Relaxed structures: CuCl

Films of CuCl with (11-20) faces were cut to different thicknesses. Each has the bulk's composition, and bare surfaces. The in-plane lattice was held at the bulk's, and all atoms relaxed.

The (11-20) surface of CuCl (P63mc), 3.8 Å film, relaxed in PBE (GPAW):
8
Lattice="6.3396 0 0 0 6.6345 0 0 0 14.9152" pbc="T T F"
Cl 6.208 1.021 6.38
Cl 3.038 5.613 6.38
Cu 4.094 0.868 7.171
Cu 0.924 5.767 7.171
Cu 0.924 2.449 7.744
Cu 4.094 4.185 7.744
Cl 3.038 2.296 8.535
Cl 6.208 4.338 8.535

The (11-20) surface of CuCl (P63mc), 5.7 Å film, relaxed in PBE (GPAW):
12
Lattice="6.3396 0 0 0 6.6345 0 0 0 16.8303" pbc="T T F"
Cl 0.026 1.017 6.213
Cl 3.196 5.618 6.213
Cu 4.309 0.984 7.145
Cu 1.139 5.65 7.145
Cu 0.321 1.275 8.415
Cl 2.896 2.217 8.415
Cl 6.066 4.417 8.415
Cu 3.491 5.359 8.415
Cu 4.309 0.984 9.685
Cu 1.139 5.65 9.685
Cl 0.026 1.017 10.618
Cl 3.196 5.618 10.618

The (11-20) surface of CuCl (P63mc), 7.7 Å film, relaxed in PBE (GPAW):
16
Lattice="6.3396 0 0 0 6.6345 0 0 0 18.7455" pbc="T T F"
Cl 6.157 1.238 6.362
Cl 2.987 5.396 6.362
Cu 4.109 0.562 7.097
Cu 0.94 6.073 7.097
Cu 0.857 1.831 8.322
Cu 4.027 4.803 8.322
Cl 3.141 2.237 8.398
Cl 6.311 4.397 8.398
Cl 6.311 1.08 10.347
Cl 3.141 5.555 10.347
Cu 4.027 1.486 10.423
Cu 0.857 5.149 10.423
Cu 0.94 2.755 11.649
Cu 4.109 3.879 11.649
Cl 2.987 2.079 12.384
Cl 6.157 4.556 12.384
